Relaxed structures: Na2PtH6

Films of Na2PtH6 with (110) faces were cut to different thicknesses. Each has the bulk's composition, and bare surfaces. Indices refer to the conventional cell of the ordered crystal (Fm-3m). The in-plane lattice was held at the bulk's, and all atoms relaxed.

Na2PtH6 (Fm-3m), relaxed in PBEsol (GPAW):
{"group": "Fm-3m", "cell": {"a": 7.22}, "sites": [["H", "24e", 0, 0, 0.2274], ["Na", "8c", 0.25, 0.25, 0.25], ["Pt", "4a", 0, 0, 0]]}

The (110) surface of Na2PtH6 (Fm-3m), 5.1 Å film, relaxed in r2SCAN (VASP):
18
Lattice="7.2436 0 0 0 5.122 0 0 0 17.8851" pbc="T T F"
H 3.622 1.45 6.598
H 3.622 3.672 6.598
H 1.985 2.561 7.713
H 5.258 2.561 7.713
Na 1.986 0 7.792
Na 5.257 0 7.792
Pt 3.622 2.561 7.786
H 0 1.157 8.921
H 0 3.965 8.921
H 3.622 1.404 8.964
H 3.622 3.718 8.964
Pt 0 0 10.099
Na 1.635 2.561 10.093
Na 5.608 2.561 10.093
H 1.636 0 10.172
H 5.607 0 10.172
H 0 1.111 11.288
H 0 4.011 11.288

The (110) surface of Na2PtH6 (Fm-3m), 5.1 Å film, relaxed in PBEsol (GPAW):
18
Lattice="7.2196 0 0 0 5.105 0 0 0 17.8851" pbc="T T F"
H 3.61 1.448 6.583
H 3.61 3.657 6.583
H 1.97 2.553 7.7
H 5.249 2.553 7.7
Na 1.971 0 7.792
Na 5.248 0 7.792
Pt 3.61 2.553 7.78
H 0 1.16 8.924
H 0 3.945 8.924
H 3.61 1.392 8.961
H 3.61 3.713 8.961
Pt 0 0 10.105
Na 1.638 2.553 10.093
Na 5.581 2.553 10.093
H 1.64 0 10.185
H 5.58 0 10.185
H 0 1.104 11.302
H 0 4.001 11.302

The (110) surface of Na2PtH6 (Fm-3m), 7.7 Å film, relaxed in r2SCAN (VASP):
27
Lattice="7.2436 0 0 0 5.122 0 0 0 20.4457" pbc="T T F"
H 3.622 1.449 6.522
H 3.622 3.673 6.522
H 1.982 2.561 7.66
Pt 3.622 2.561 7.709
H 5.262 2.561 7.66
Na 1.995 0 7.788
Na 5.249 0 7.788
H 3.622 1.398 8.88
H 3.622 3.724 8.88
H 0 1.153 9.058
H 0 3.969 9.058
Pt 0 0 10.223
H 1.635 0 10.223
H 5.608 0 10.223
Na 1.834 2.561 10.223
Na 5.409 2.561 10.223
H 0 1.153 11.388
H 0 3.969 11.388
H 3.622 1.398 11.566
H 3.622 3.724 11.566
Na 1.995 0 12.657
Na 5.249 0 12.657
Pt 3.622 2.561 12.737
H 1.982 2.561 12.785
H 5.262 2.561 12.785
H 3.622 1.449 13.923
H 3.622 3.673 13.923

The (110) surface of Na2PtH6 (Fm-3m), 7.7 Å film, relaxed in PBEsol (GPAW):
27
Lattice="7.2196 0 0 0 5.105 0 0 0 20.4457" pbc="T T F"
H 3.61 1.448 6.508
H 3.61 3.657 6.508
H 1.967 2.553 7.651
Pt 3.61 2.553 7.705
H 5.253 2.553 7.651
Na 1.984 0 7.785
Na 5.236 0 7.785
H 3.61 1.39 8.882
H 3.61 3.715 8.882
H 0 1.157 9.057
H 0 3.948 9.057
Pt 0 0 10.223
H 1.64 0 10.223
H 5.58 0 10.223
Na 1.831 2.553 10.223
Na 5.389 2.553 10.223
H 0 1.157 11.389
H 0 3.948 11.389
H 3.61 1.39 11.563
H 3.61 3.715 11.563
Na 1.984 0 12.661
Na 5.236 0 12.661
Pt 3.61 2.553 12.741
H 1.967 2.553 12.795
H 5.253 2.553 12.795
H 3.61 1.448 13.938
H 3.61 3.657 13.938

The (110) surface of Na2PtH6 (Fm-3m), 10.2 Å film, relaxed in PBEsol (GPAW):
36
Lattice="7.2196 0 0 0 5.105 0 0 0 23.0063" pbc="T T F"
H 3.61 1.449 6.52
H 3.61 3.656 6.52
H 1.967 2.553 7.661
Pt 3.61 2.553 7.718
H 5.252 2.553 7.661
Na 1.98 0 7.775
Na 5.24 0 7.775
H 3.61 1.388 8.894
H 3.61 3.717 8.894
H 0 1.158 9.003
H 0 3.947 9.003
Pt 0 0 10.169
H 1.641 0 10.195
H 5.579 0 10.195
Na 1.817 2.553 10.215
Na 5.402 2.553 10.215
H 0 1.159 11.331
H 0 3.946 11.331
H 3.61 1.394 11.676
H 3.61 3.711 11.676
Na 1.792 0 12.791
Na 5.427 0 12.791
H 1.969 2.553 12.811
Pt 3.61 2.553 12.837
H 5.25 2.553 12.811
H 3.61 1.394 14.003
H 3.61 3.711 14.003
H 0 1.164 14.112
H 0 3.941 14.112
Na 1.63 2.553 15.232
Na 5.59 2.553 15.232
Pt 0 0 15.288
H 1.642 0 15.345
H 5.577 0 15.345
H 0 1.103 16.486
H 0 4.002 16.486
